Relaxed structures: Mo4Al

In Mo4Al, every Al atom was replaced by Ag or Ir. Each began in the structure of Mo4Al, and the atoms and the lattice relaxed within its symmetry.

Mo4Al (I4/m), relaxed in PBEsol (our DFT code):
{"group": "I4/m", "cell": {"a": 6.94, "c": 3.144}, "sites": [["Al", "2a", 0, 0, 0], ["Mo", "8h", 0.1098, 0.6932, 0.5]]}

Mo4Al (I4/m), relaxed in MS1 (VASP):
{"group": "I4/m", "cell": {"a": 6.977, "c": 3.161}, "sites": [["Al", "2a", 0, 0, 0], ["Mo", "8h", 0.1099, 0.6929, 0.5]]}

Mo4Al (I4/m), relaxed in HSE06 (our DFT code):
{"group": "I4/m", "cell": {"a": 6.948, "c": 3.151}, "sites": [["Al", "2a", 0, 0, 0], ["Mo", "8h", 0.1106, 0.6925, 0.5]]}

Mo4Al (I4/m), relaxed in LDA (SIESTA):
{"group": "I4/m", "cell": {"a": 6.911, "c": 3.131}, "sites": [["Al", "2a", 0, 0, 0], ["Mo", "8h", 0.1097, 0.6934, 0.5]]}

Mo4Ag (I4/m), relaxed in PBEsol (our DFT code):
{"group": "I4/m", "cell": {"a": 7.015, "c": 3.178}, "sites": [["Ag", "2a", 0, 0, 0], ["Mo", "8h", 0.1136, 0.6858, 0.5]]}

Mo4Ag (I4/m), relaxed in LDA (SIESTA):
{"group": "I4/m", "cell": {"a": 6.986, "c": 3.162}, "sites": [["Ag", "2a", 0, 0, 0], ["Mo", "8h", 0.1136, 0.686, 0.5]]}

Mo4Ir (I4/m), unstable to distortion according to a learned potential, relaxed in PBEsol (our DFT code):
{"group": "I4/m", "cell": {"a": 6.869, "c": 3.206}, "sites": [["Ir", "2a", 0, 0, 0], ["Mo", "8h", 0.1115, 0.6931, 0.5]]}

Mo4Ir (I4/m), unstable to distortion according to a learned potential, relaxed in MS1 (VASP):
{"group": "I4/m", "cell": {"a": 6.902, "c": 3.21}, "sites": [["Ir", "2a", 0, 0, 0], ["Mo", "8h", 0.1099, 0.694, 0.5]]}

Mo4Ir (I4/m), unstable to distortion according to a learned potential, relaxed in HSE06 (our DFT code):
{"group": "I4/m", "cell": {"a": 6.971, "c": 3.12}, "sites": [["Ir", "2a", 0, 0, 0], ["Mo", "8h", 0.111, 0.6911, 0.5]]}

Mo4Ir (I4/m), unstable to distortion according to a learned potential, relaxed in LDA (SIESTA):
{"group": "I4/m", "cell": {"a": 6.842, "c": 3.192}, "sites": [["Ir", "2a", 0, 0, 0], ["Mo", "8h", 0.1113, 0.6932, 0.5]]}
